Computed properties of Mg3HgS3Te (Pmm2)

This crystal was derived from Cd3HgS3Te (Pmm2; itself made from CdS by substitution) by replacing Cd by Mg.

We optimised the atoms and lattice with plane-wave r2SCAN in our DFT code, keeping the symmetry. We then ran G0W0@HSE06 (VASP) on the result. For comparison we relaxed it with PBEsol (our DFT code).

Computing times, on virtual CPUs of a shared AMD EPYC server
Method | k-points | One run
r2SCAN (our DFT code) | 10×10×4 | 2.6 min on 1 CPU
PBEsol (our DFT code) | 10×10×4 | 93 s on 1 CPU
r2SCAN+SOC (our DFT code) | 10×10×4 | 2.6 min on 2 CPUs
r2SCANh (VASP) | 5×5×2 | not given
HSE06 (VASP) | 5×5×2 | not given
G0W0@HSE06 (VASP) | 4×4×1 | not given
evGW0@r2SCAN (VASP) | 4×4×1 | not given
One run is the wall time to compute the 8-atom cell from scratch, at fixed geometry with those k-points, plus any analysis of its bands, orbitals and charges, which differs between methods.

The G0W0@HSE06 gap is rough, as its basis and k-mesh aren't fully converged. Spin-orbit coupling is left out of the properties listed below, though the crystal holds Hg and Te. The formation energy's elemental references include the S8 molecule.

data_Mg3HgS3Te
_symmetry_space_group_name_H-M 'Pmm2'
_symmetry_Int_Tables_number 25
_cell_length_a 4.221
_cell_length_b 4.229
_cell_length_c 11.525
_cell_angle_alpha 90
_cell_angle_beta 90
_cell_angle_gamma 90
loop_
_atom_site_label
_atom_site_fract_x
_atom_site_fract_y
_atom_site_fract_z
S1 0 0.5 0.3527
S2 0 0.5 0.906
S3 0.5 0 0.1283
Mg1 0 0 0.0149
Mg2 0.5 0.5 0.2384
Mg3 0 0 0.4657
Te1 0.5 0 0.6183
Hg1 0.5 0.5 0.7756

Hg has 2 S at 2.59 and 2 Te at 2.78 Å.

Property | r2SCAN | G0W0@HSE06 | PBEsol
Band gap (eV) | 1.19 | 2.13 | 0.81
Formation energy (eV/atom) | −1.184 | n/a | −0.998
Volume per atom (Å³) | 25.72 | n/a | 25.37
Bulk modulus (GPa) | n/a | n/a | 51
Harmonic-mean electron mass (m_e) | 0.224 | n/a | 0.173
Harmonic-mean hole mass (m_e) | 0.51 | n/a | n/a

In r2SCAN the gap is indirect; the valence edge is mainly Te p. The self-consistent evGW0@r2SCAN in the program VASP gives a band gap of 2.08 eV.

At 0 K, r2SCAN finds no imaginary vibration at the zone centre.